Relaxed structures: WMo2Ru5

In WMo2Ru5, a fraction x of the Mo atoms was replaced by Ta. Every composition used one cell of 8 atoms with 2 of these sites, and the atoms and the lattice relaxed.

WMo2Ru5 (Fmm2), relaxed in PBEsol (our DFT code):
{"group": "Fmm2", "cell": {"a": 5.498, "b": 8.759, "c": 9.377}, "sites": [["Mo", "8c", 0, 0.2371, 0.3233], ["Ru", "4a", 0, 0, 0.4953], ["Ru", "8b", 0.25, 0.25, 0.0707], ["Ru", "8d", 0.2452, 0, 0.7481], ["W", "4a", 0, 0, 0.0009]]}

WMo2Ru5 (Fmm2), relaxed in SG4 (VASP):
{"group": "Fmm2", "cell": {"a": 5.499, "b": 8.766, "c": 9.377}, "sites": [["Mo", "8c", 0, 0.237, 0.3232], ["Ru", "4a", 0, 0, 0.4954], ["Ru", "8b", 0.25, 0.25, 0.0709], ["Ru", "8d", 0.2451, 0, 0.748], ["W", "4a", 0, 0, 0.0009]]}

WMo2Ru5 (Fmm2), relaxed in HSE06 (our DFT code):
{"group": "Fmm2", "cell": {"a": 5.498, "b": 8.761, "c": 9.357}, "sites": [["Mo", "8c", 0, 0.2328, 0.3228], ["Ru", "4a", 0, 0, 0.4949], ["Ru", "8b", 0.25, 0.25, 0.0692], ["Ru", "8d", 0.244, 0, 0.7486], ["W", "4a", 0, 0, 0.0043]]}

WMo2Ru5 (Fmm2), relaxed in HISS (our DFT code):
{"group": "Fmm2", "cell": {"a": 5.477, "b": 8.75, "c": 9.319}, "sites": [["Mo", "8c", 0, 0.2307, 0.3224], ["Ru", "4a", 0, 0, 0.4947], ["Ru", "8b", 0.25, 0.25, 0.0687], ["Ru", "8d", 0.2432, 0, 0.7485], ["W", "4a", 0, 0, 0.0065]]}

WTaMoRu5 (Cm), relaxed in SG4 (VASP):
{"group": "Cm", "cell": {"a": 8.841, "b": 5.557, "c": 6.447, "beta": 133.25}, "sites": [["Mo", "2a", 0.0892, 0, 0.6413], ["Ru", "2a", 0.494, 0, 0.9964], ["Ru", "4b", 0.2451, 0.2586, 0.4971], ["Ru", "4b", 0.321, 0.2504, 0.1402], ["Ta", "2a", 0.0543, 0.5, 0.6433], ["W", "2a", 0.0109, 0, 0.0053]]}

WTaMoRu5 (Cm), relaxed in r2SCAN (our DFT code):
{"group": "Cm", "cell": {"a": 8.876, "b": 5.6, "c": 6.465, "beta": 133.3}, "sites": [["Mo", "2a", 0.0905, 0, 0.6387], ["Ru", "2a", 0.4946, 0, 0.9971], ["Ru", "4b", 0.2452, 0.2595, 0.499], ["Ru", "4b", 0.3199, 0.2501, 0.1382], ["Ta", "2a", 0.0517, 0.5, 0.6428], ["W", "2a", 0.0135, 0, 0.0078]]}

WTaMoRu5 (Cm), relaxed in HSE06 (our DFT code):
{"group": "Cm", "cell": {"a": 8.838, "b": 5.593, "c": 6.432, "beta": 133.35}, "sites": [["Mo", "2a", 0.4084, 0.5, 0.3672], ["Ru", "2a", 0.0059, 0.5, 0.0036], ["Ru", "4b", 0.1802, 0.2516, 0.8617], ["Ru", "4b", 0.257, 0.2395, 0.5007], ["Ta", "2a", 0.4488, 0, 0.3525], ["W", "2a", 0.4821, 0.5, 0.9911]]}

WTaMoRu5 (Cm), relaxed in HISS (our DFT code):
{"group": "Cm", "cell": {"a": 8.81, "b": 5.585, "c": 6.407, "beta": 133.37}, "sites": [["Mo", "2a", 0.0918, 0, 0.63], ["Ru", "2a", 0.4942, 0, 0.9963], ["Ru", "4b", 0.2423, 0.2606, 0.4994], ["Ru", "4b", 0.3197, 0.2481, 0.1377], ["Ta", "2a", 0.0499, 0.5, 0.6474], ["W", "2a", 0.0205, 0, 0.0127]]}

WTa2Ru5 (Fmm2), relaxed in PBEsol (our DFT code):
{"group": "Fmm2", "cell": {"a": 5.708, "b": 8.844, "c": 9.314}, "sites": [["Ru", "4a", 0, 0, 0.5022], ["Ru", "8b", 0.25, 0.25, 0.0663], ["Ru", "8d", 0.2349, 0, 0.7545], ["Ta", "8c", 0, 0.2277, 0.3147], ["W", "4a", 0, 0, 0.007]]}

WTa2Ru5 (Fmm2), relaxed in SG4 (VASP):
{"group": "Fmm2", "cell": {"a": 5.715, "b": 8.849, "c": 9.311}, "sites": [["Ru", "4a", 0, 0, 0.5023], ["Ru", "8b", 0.25, 0.25, 0.0661], ["Ru", "8d", 0.2351, 0, 0.7546], ["Ta", "8c", 0, 0.2286, 0.3143], ["W", "4a", 0, 0, 0.0082]]}

WTa2Ru5 (Fmm2), relaxed in HSE06 (our DFT code):
{"group": "Fmm2", "cell": {"a": 5.751, "b": 8.864, "c": 9.258}, "sites": [["Ru", "4a", 0, 0, 0.5026], ["Ru", "8b", 0.25, 0.25, 0.0655], ["Ru", "8d", 0.232, 0, 0.7568], ["Ta", "8c", 0, 0.2233, 0.3122], ["W", "4a", 0, 0, 0.0088]]}

WTa2Ru5 (Fmm2), relaxed in HISS (our DFT code):
{"group": "Fmm2", "cell": {"a": 5.788, "b": 8.812, "c": 9.174}, "sites": [["Ru", "4a", 0, 0, 0.5028], ["Ru", "8b", 0.25, 0.25, 0.0631], ["Ru", "8d", 0.232, 0, 0.7599], ["Ta", "8c", 0, 0.2254, 0.3083], ["W", "4a", 0, 0, 0.015]]}
